Orthorhombic NiAsTe from first principles

This crystal was derived from NiBiSe (Pmn21) by replacing Bi by As, then replacing Se by Te.

How was it computed?
The geometry is from r2SCAN (our DFT code, 500 eV cutoff) under symmetry constraints. Values from the hybrid HSE06 (our DFT code), PBEsol (our DFT code) and the machine-learned potential SevenNet-l3i5 follow a separate relaxation.

Computing times, on virtual CPUs of a shared AMD EPYC server
Method | k-points | One run
r2SCAN (our DFT code) | 11×8×7 | 1.8 min on 1 CPU
PBEsol (our DFT code) | 11×8×7 | 73 s on 1 CPU
TM (VASP) | 11×8×7 | not given
r2SCAN+rVV10 (our DFT code) | 11×8×7 | 1.7 min on 2 CPUs
HSE06 (our DFT code) | 9×7×6 | 85 s on 6 CPUs
HISS (our DFT code) | 9×7×6 | 73 s on 6 CPUs
SevenNet-l3i5 | n/a | under 1 s on 1 CPU
PBEsol+DMFT (w2dynamics) | 10×8×6 | not given
One run is the wall time to compute the 6-atom cell from scratch, at fixed geometry with those k-points, plus any analysis of its bands, orbitals and charges, which differs between methods. DMFT's k-points and times are for primitive cells, which can have fewer atoms, and one run covers its bands and all the iterations of its loop.

The properties listed below are for a state with no moment on Ni. HSE06 tends to make a metal's bands too wide and its moments too large, so a GGA is often nearer to measurement. The density of states is a broadened average over interpolated bands, and can be 20% or more from the value at the Fermi level itself.

What does the calculation predict?
Property | r2SCAN | HSE06 | PBEsol | SevenNet-l3i5
Formation energy (eV/atom) | −0.200 | −0.231 | −0.239 | −0.234
Volume per atom (Å³) | 19.43 | 19.12 | 18.86 | 19.55
Bulk modulus (GPa) | n/a | 101 | 107 | 90
Density of states at E_F (states/eV per atom) | 0.51 | 0.43 | 0.51 | n/a
Shear modulus (GPa) | n/a | 46 | 46 | 30
Debye temperature from elasticity (K) | n/a | 306 | 307 | 251
Highest phonon at Γ (cm⁻¹) | 234 | 249 | 244 | 231

It has no band gap in r2SCAN. It has none in HSE06 or HISS either. Dynamical mean-field theory (PBEsol+DMFT in w2dynamics; U = 8.5 eV and J = 0.93 eV on Ni d; a static U of 2 eV on As p and 2 eV on Te p) describes the paramagnet at 600 K. Such results depend on U and J, and some true Mott insulators stay metals. The paramagnet is a Fermi liquid. It has a mass enhancement of 1.2 and no large unscreened d moment.

What is known of its stability?
At 0 K, r2SCAN finds no imaginary vibration at the zone centre.

Where are the atoms?
The crystal is orthorhombic (Pmn21). Its primitive cell in JSON:
{"lattice_angstrom": [[3.8115, 0.0, 0.0], [0.0, 5.0351, 0.0], [0.0, 0.0, 6.0755]], "species": ["Ni", "Ni", "Te", "Te", "As", "As"], "fractional": [[0.0, 0.2255, 0.3603], [0.5, 0.7745, 0.8603], [0.0, 0.4601, 0.7339], [0.5, 0.5399, 0.2339], [0.0, 0.0282, 0.9979], [0.5, 0.9718, 0.4979]]}